Tetragonal Ti3TaCo8 from first principles

The starting structure is that of TiCo2 (Fd-3m), with 1/4 of the Ti replaced by Ta in one ordered arrangement.

Method
Our DFT code relaxed the cell in PBEsol, with our DFT code's soft PAW datasets, plane waves to 420 eV, Gaussian smearing of 0.1 eV. A copy was also relaxed with the machine-learned potential PET-OMat-S.

Computing times, on virtual CPUs of a shared AMD EPYC server
Method | k-points | One run
PBEsol (our DFT code) | 7×7×5 | 2 min on 1 CPU
r2SCAN (VASP) | 7×7×5 | not given
PET-OMat-S | n/a | under 1 s on 1 CPU
PBEsol+DMFT (w2dynamics) | 8×8×6 | not given
One run is the wall time to compute the 12-atom cell from scratch, at fixed geometry with those k-points, plus any analysis of its bands, orbitals and charges, which differs between methods. DMFT's k-points and times are for primitive cells, which can have fewer atoms, and one run covers its bands and all the iterations of its loop.

The density of states is a broadened average over interpolated bands, and can be 20% or more from the value at the Fermi level itself. The spins were started parallel, and another order may lie lower. The k-mesh alone can make changes of about 3% in the density of states, so its trend here is hardly resolved.

Properties
Property | PBEsol | PET-OMat-S
Formation energy (eV/atom) | −0.326 | −0.291
Bulk modulus (GPa) | n/a | 186
Density of states within 0.4 eV of E_F (states/eV per atom) | 1.40 | n/a

The hybrid HSE06 in our DFT code has no result, as its electronic state failed the program's own checks. The hybrid HISS in our DFT code has no result, as its electronic state failed the program's own checks.

Stability
At 0 K, PBEsol finds it unstable, with imaginary vibration at the zone centre (down to 45i cm⁻¹).

Structure
The crystal is tetragonal, P-4m2 (No. 115), with a = 4.650 Å, c = 6.575 Å. Its sites are Ti 1a (0, 0, 0), 2g (1/2, 0, 0.244); Co 4j (0, 0.250, 0.376), 4k (0.251, 1/2, 0.125); Ta 1c (1/2, 1/2, 1/2).